Computed properties of LiPtAuGa (F-43m)

This crystal was built from MgPtAgGa (F-43m; itself made from MgPtZn2 by substitution) by replacing Mg by In, then replacing In by Li, then replacing Ag by Au.

Method
GPAW relaxed the cell in PBEsol, with GPAW's PBE PAW data sets, plane waves to 550 eV, Gaussian smearing of 0.1 eV. A copy was also relaxed with the machine-learned potential PET-OMAD-S and LDA (VASP).

Computing times, on virtual CPUs of a shared server
Method | k-points | One run
PBEsol (GPAW) | 11×11×11 | 54 s on 2 CPUs
LDA (VASP) | 11×11×11 | not given
TPSS (VASP) | 11×11×11 | not given
PET-OMAD-S | n/a | under 1 s on 1 CPU
One run is the wall time to compute the 4-atom cell from scratch, at fixed geometry with those k-points, plus any analysis of its bands, orbitals and charges, which differs between methods.

A machine-learned potential finds that this structure, once disturbed, distorts and gains at least 29 meV per atom. The density of states is a broadened average over interpolated bands, and can be 20% or more from the value at the Fermi level itself. The Fermi velocity is from interpolated bands, which at times puts it 10 to 20% too low.

Structure
Cubic, F-43m (No. 216), with a = 6.221 Å
Li 4b (0, 0, 1/2)
Ga 4c (1/4, 1/4, 1/4)
Au 4d (1/4, 1/4, 3/4)
Pt 4a (0, 0, 0)

Properties
Formation energy (eV/atom): PBEsol gives −0.470, PET-OMAD-S gives −0.465, LDA gives −0.489
Volume per atom (Å³): PBEsol gives 15.04, PET-OMAD-S gives 14.88, LDA gives 14.58
Density of states at E_F (states/eV per atom): PBEsol gives 0.33, LDA gives 0.32
Highest phonon at Γ (cm⁻¹): PBEsol gives 359, PET-OMAD-S gives 352
Mean Fermi velocity (10⁵ m/s): PBEsol gives 10.1, LDA gives 10.3

It has no band gap in PBEsol.

Stability
At 0 K, PBEsol finds almost no stiffness against one strain, though local-orbital PBE in the program CP2K finds no imaginary vibration at the zone centre.